Relaxed structures: W2NCl8

In W2NCl8, one Cl atom in 24 (site 4 of 4) was replaced by F, S or Br. All runs used one cell of 33 atoms, in which the atoms and the lattice relaxed.

W2NCl8 (P-1), relaxed in r2SCAN+rVV10:
{"group": "P-1", "cell": {"a": 6.228, "b": 6.293, "c": 6.947, "alpha": 90.41, "beta": 98.29, "gamma": 97.48}, "sites": [["Cl", "2i", 0.1082, 0.8121, 0.4077], ["Cl", "2i", 0.22, 0.612, 0.872], ["Cl", "2i", 0.2766, 0.3043, 0.3109], ["Cl", "2i", 0.3828, 0.1107, 0.7768], ["N", "1a", 0, 0, 0], ["W", "2i", 0.0555, 0.8997, 0.77]]}

W2NCl8 (P-1), relaxed in rVV10:
{"group": "P-1", "cell": {"a": 6.197, "b": 6.261, "c": 7.045, "alpha": 90.0, "beta": 98.62, "gamma": 98.04}, "sites": [["Cl", "2i", 0.1108, 0.8085, 0.409], ["Cl", "2i", 0.2239, 0.6079, 0.8745], ["Cl", "2i", 0.2825, 0.3116, 0.3124], ["Cl", "2i", 0.3898, 0.116, 0.7756], ["N", "1a", 0, 0, 0], ["W", "2i", 0.0559, 0.899, 0.7707]]}

F substituting for Cl (site 4 of 4) in W2NCl8 (P-1), 1 in 24, relaxed in r2SCAN+rVV10:
33
Lattice="-6.8999 6.2566 0.0835 -0.2607 -6.4084 6.8871 4.449 6.0838 6.7578" pbc="T T T"
Cl -1.735 2.437 0.928
W -0.598 0.603 1.603
Cl 1.245 1.811 2.179
Cl -6.457 4.993 2.898
Cl -1.331 1.106 4.107
Cl -2.186 7.302 4.059
Cl -2.889 4.204 4.674
Cl -2.151 -1.97 4.81
F 1.252 0.267 5.205
W -0.297 -0.751 5.299
W -1.096 5.479 5.269
Cl -4.643 0.57 5.377
Cl 0.75 6.814 5.36
Cl 0.858 -2.566 6.003
Cl 0.075 3.673 5.978
N -1.776 6.058 6.841
N -0.889 -0.12 6.895
N -7.138 -0.124 6.976
Cl -2.748 2.262 7.736
Cl -3.566 8.492 7.666
Cl -3.44 -0.867 8.368
Cl -4.292 5.399 8.416
Cl 1.971 5.401 8.352
W -2.419 6.688 8.406
W -1.589 0.454 8.457
Cl -0.581 7.936 8.922
Cl 0.175 1.736 9.119
Cl -1.348 4.866 9.64
Cl -0.536 -1.383 9.691
Cl 3.762 0.95 10.832
Cl -3.915 4.137 11.605
W -2.073 5.368 12.136
Cl -0.939 3.533 12.817

F substituting for Cl (site 4 of 4) in W2NCl8 (P-1), 1 in 24, relaxed in rVV10:
33
Lattice="-6.9076 6.2609 0.1306 -0.2434 -6.3427 6.9651 4.3571 6.0307 6.8507" pbc="T T T"
Cl -1.764 2.459 0.926
W -0.603 0.615 1.621
Cl 1.252 1.854 2.207
Cl -6.445 4.999 2.995
Cl -2.265 7.298 4.135
Cl -1.354 1.15 4.161
Cl -2.958 4.153 4.752
Cl -2.17 -1.971 4.871
F 1.267 0.316 5.29
W -0.307 -0.723 5.376
W -1.156 5.457 5.366
Cl 0.713 6.81 5.438
Cl -4.599 0.645 5.463
Cl 0.872 -2.552 6.094
Cl 0.041 3.639 6.089
N -0.918 -0.093 6.992
N -1.844 6.044 6.959
N -7.125 -0.057 7.101
Cl -2.802 2.315 7.844
Cl -3.668 8.497 7.79
Cl -3.497 -0.848 8.503
Cl 1.853 5.34 8.489
W -2.492 6.684 8.546
W -1.623 0.49 8.576
Cl -4.379 5.368 8.592
Cl -0.639 7.959 9.069
Cl 0.158 1.791 9.247
Cl -0.556 -1.366 9.832
Cl -1.393 4.848 9.803
Cl 3.681 0.971 10.963
Cl -4 4.116 11.787
W -2.145 5.374 12.332
Cl -0.99 3.522 13.024

S substituting for Cl (site 4 of 4) in W2NCl8 (P-1), 1 in 24, relaxed in r2SCAN+rVV10:
33
Lattice="-7.0053 6.2781 0.05 -0.1775 -6.3686 6.8738 4.5286 6.0759 6.8355" pbc="T T T"
Cl -1.804 2.412 0.884
W -0.674 0.594 1.585
Cl 1.185 1.82 2.119
Cl 0.407 -1.245 2.804
Cl -1.419 1.087 4.028
Cl -2.145 7.377 4.108
Cl -2.148 -1.953 4.789
Cl -2.927 4.311 4.792
W -0.163 -0.68 5.264
W -1.078 5.553 5.296
Cl 0.812 6.819 5.299
Cl -4.674 0.599 5.385
S 1.541 0.604 5.358
Cl 0.827 -2.588 5.952
Cl 0.063 3.707 5.957
N 4.514 6.082 6.836
N -0.958 -0.095 6.877
N -1.674 6.117 6.899
Cl -2.74 2.281 7.803
Cl -3.481 8.529 7.788
Cl 2.01 5.344 8.343
W -1.581 0.451 8.417
Cl -4.2 5.409 8.404
Cl -3.477 -0.835 8.469
W -2.333 6.713 8.484
Cl 0.263 1.702 8.977
Cl -0.5 7.963 9.021
Cl -0.523 -1.366 9.663
Cl -1.268 4.882 9.693
Cl -3.079 7.187 10.948
Cl -3.844 4.13 11.653
W -2.005 5.372 12.198
Cl -0.863 3.561 12.893

S substituting for Cl (site 4 of 4) in W2NCl8 (P-1), 1 in 24, relaxed in rVV10:
33
Lattice="-6.9991 6.2728 0.092 -0.1741 -6.3142 6.9537 4.454 6.0371 6.9273" pbc="T T T"
Cl -1.837 2.434 0.895
W -0.684 0.603 1.611
Cl 1.19 1.856 2.153
Cl 0.412 -1.255 2.843
Cl -1.451 1.115 4.076
Cl -2.202 7.367 4.186
Cl -2.176 -1.963 4.845
Cl -2.975 4.258 4.869
W -0.18 -0.667 5.352
S 1.551 0.631 5.401
W -1.112 5.524 5.389
Cl 0.796 6.814 5.382
Cl -4.633 0.663 5.468
Cl 0.831 -2.593 6.056
Cl 0.051 3.665 6.063
N 4.444 6.042 6.93
N -0.969 -0.07 6.983
N -1.721 6.101 7.014
Cl -2.788 2.333 7.906
Cl -3.555 8.534 7.905
W -1.608 0.489 8.541
Cl 1.904 5.295 8.463
Cl -3.525 -0.817 8.602
Cl -4.277 5.387 8.564
W -2.384 6.704 8.618
Cl 0.246 1.762 9.128
Cl -0.538 7.984 9.168
Cl -0.535 -1.351 9.807
Cl -1.298 4.859 9.849
Cl -3.153 7.213 11.118
Cl -3.916 4.115 11.828
W -2.063 5.382 12.392
Cl -0.898 3.552 13.089

Br substituting for Cl (site 4 of 4) in W2NCl8 (P-1), 1 in 24, relaxed in r2SCAN+rVV10:
33
Lattice="-7.0694 6.3194 0.0007 -0.1226 -6.4011 6.8996 4.556 6.045 6.8414" pbc="T T T"
Cl -1.817 2.408 0.873
W -0.66 0.593 1.576
Cl 1.171 1.854 2.096
Cl 0.429 -1.229 2.796
Cl -1.398 1.076 4.067
Cl -2.125 7.374 4.055
Cl -2.143 -2.018 4.73
Cl -2.917 4.303 4.78
W -0.32 -0.763 5.284
W -1.063 5.537 5.281
Cl 0.821 6.817 5.272
Cl -4.684 0.621 5.364
Br 1.654 0.648 5.366
Cl 0.846 -2.573 5.978
Cl 0.075 3.713 5.981
N 4.547 6.036 6.84
N -0.969 -0.176 6.867
N -1.681 6.139 6.87
Cl -2.721 2.261 7.768
Cl -3.48 8.534 7.79
Cl 2.033 5.328 8.376
Cl -4.188 5.398 8.407
Cl -3.459 -0.85 8.476
W -1.577 0.435 8.456
W -2.323 6.709 8.464
Cl 0.291 1.664 8.921
Cl -0.494 7.957 9.014
Cl -0.492 -1.392 9.674
Cl -1.248 4.866 9.67
Cl -3.075 7.185 10.947
Cl -3.822 4.102 11.627
W -1.992 5.356 12.166
Cl -0.836 3.544 12.875

Br substituting for Cl (site 4 of 4) in W2NCl8 (P-1), 1 in 24, relaxed in rVV10:
33
Lattice="-7.0624 6.3148 0.0457 -0.1215 -6.3463 6.9809 4.4719 6.0002 6.9277" pbc="T T T"
Cl -1.854 2.428 0.882
W -0.674 0.6 1.597
Cl 1.172 1.884 2.136
Cl 0.434 -1.243 2.836
Cl -1.439 1.105 4.121
Cl -2.182 7.372 4.127
Cl -2.18 -2.031 4.788
Cl -2.973 4.261 4.86
Cl 0.803 6.817 5.348
W -0.34 -0.754 5.361
Br 1.66 0.677 5.414
W -1.101 5.517 5.375
Cl -4.647 0.687 5.452
Cl 0.846 -2.58 6.068
Cl 0.056 3.677 6.091
N 4.461 5.993 6.927
N -0.995 -0.156 6.965
N -1.727 6.126 6.986
Cl -2.778 2.302 7.874
Cl -3.554 8.544 7.916
Cl 1.916 5.267 8.498
Cl -3.513 -0.844 8.615
W -1.61 0.462 8.575
Cl -4.269 5.375 8.554
W -2.378 6.701 8.601
Cl 0.272 1.716 9.057
Cl -0.535 7.973 9.171
Cl -0.505 -1.383 9.816
Cl -1.289 4.838 9.828
Cl -3.159 7.202 11.116
Cl -3.904 4.079 11.8
W -2.059 5.356 12.359
Cl -0.879 3.531 13.082
